Relaxed structures: Hf2SnSSe5

In Hf2SnSSe5, every Hf atom was replaced by Ti, Zr or Nb. Each began in the structure of Hf2SnSSe5, and the atoms and the lattice relaxed within its symmetry.

Hf2SnSSe5 (P3m1), relaxed in r2SCAN+D3(BJ) (VASP):
{"group": "P3m1", "cell": {"a": 3.748, "c": 18.52}, "sites": [["Hf", "1b", "1/3", "2/3", 0.662], ["Hf", "1b", "1/3", "2/3", 0.998], ["S", "1a", 0, 0, 0.5891], ["Se", "1a", 0, 0, 0.2497], ["Se", "1a", 0, 0, 0.9142], ["Se", "1c", "2/3", "1/3", 0.0819], ["Se", "1c", "2/3", "1/3", 0.4223], ["Se", "1c", "2/3", "1/3", 0.747], ["Sn", "1b", "1/3", "2/3", 0.336]]}

Ti2SnSSe5 (P3m1), relaxed in rev-vdW-DF2 (VASP):
{"group": "P3m1", "cell": {"a": 3.628, "c": 17.964}, "sites": [["S", "1a", 0, 0, 0.5933], ["Se", "1a", 0, 0, 0.2429], ["Se", "1a", 0, 0, 0.9106], ["Se", "1c", "2/3", "1/3", 0.0782], ["Se", "1c", "2/3", "1/3", 0.4297], ["Se", "1c", "2/3", "1/3", 0.7505], ["Sn", "1b", "1/3", "2/3", 0.3364], ["Ti", "1b", "1/3", "2/3", 0.664], ["Ti", "1b", "1/3", "2/3", 0.9943]]}

Zr2SnSSe5 (P3m1), relaxed in rev-vdW-DF2 (VASP):
{"group": "P3m1", "cell": {"a": 3.776, "c": 18.327}, "sites": [["S", "1a", 0, 0, 0.587], ["Se", "1a", 0, 0, 0.2467], ["Se", "1a", 0, 0, 0.9114], ["Se", "1c", "2/3", "1/3", 0.085], ["Se", "1c", "2/3", "1/3", 0.4241], ["Se", "1c", "2/3", "1/3", 0.7503], ["Sn", "1b", "1/3", "2/3", 0.3354], ["Zr", "1b", "1/3", "2/3", 0.6619], ["Zr", "1b", "1/3", "2/3", 0.9981]]}

Nb2SnSSe5 (P3m1), relaxed in rev-vdW-DF2 (VASP):
{"group": "P3m1", "cell": {"a": 3.587, "c": 18.325}, "sites": [["Nb", "1b", "1/3", "2/3", 0.6623], ["Nb", "1b", "1/3", "2/3", 0.9973], ["S", "1a", 0, 0, 0.5845], ["Se", "1a", 0, 0, 0.244], ["Se", "1a", 0, 0, 0.9088], ["Se", "1c", "2/3", "1/3", 0.0858], ["Se", "1c", "2/3", "1/3", 0.4287], ["Se", "1c", "2/3", "1/3", 0.7519], ["Sn", "1b", "1/3", "2/3", 0.3366]]}

Ti2SnSSe5 (P3m1), held on the lattice of Hf2SnSSe5, relaxed in r2SCAN+D3(BJ) (VASP):
{"group": "P3m1", "cell": {"a": 3.749, "c": 18.521}, "sites": [["S", "1a", 0, 0, 0.5996], ["Se", "1a", 0, 0, 0.2493], ["Se", "1a", 0, 0, 0.9165], ["Se", "1c", "2/3", "1/3", 0.072], ["Se", "1c", "2/3", "1/3", 0.4226], ["Se", "1c", "2/3", "1/3", 0.7453], ["Sn", "1b", "1/3", "2/3", 0.3359], ["Ti", "1b", "1/3", "2/3", 0.6647], ["Ti", "1b", "1/3", "2/3", 0.9942]]}

Ti2SnSSe5 (P3m1), held on the lattice of Hf2SnSSe5, relaxed in rev-vdW-DF2 (VASP):
{"group": "P3m1", "cell": {"a": 3.753, "c": 18.41}, "sites": [["S", "1a", 0, 0, 0.5998], ["Se", "1a", 0, 0, 0.2463], ["Se", "1a", 0, 0, 0.9145], ["Se", "1c", "2/3", "1/3", 0.0729], ["Se", "1c", "2/3", "1/3", 0.4246], ["Se", "1c", "2/3", "1/3", 0.7477], ["Sn", "1b", "1/3", "2/3", 0.3355], ["Ti", "1b", "1/3", "2/3", 0.6651], ["Ti", "1b", "1/3", "2/3", 0.9936]]}
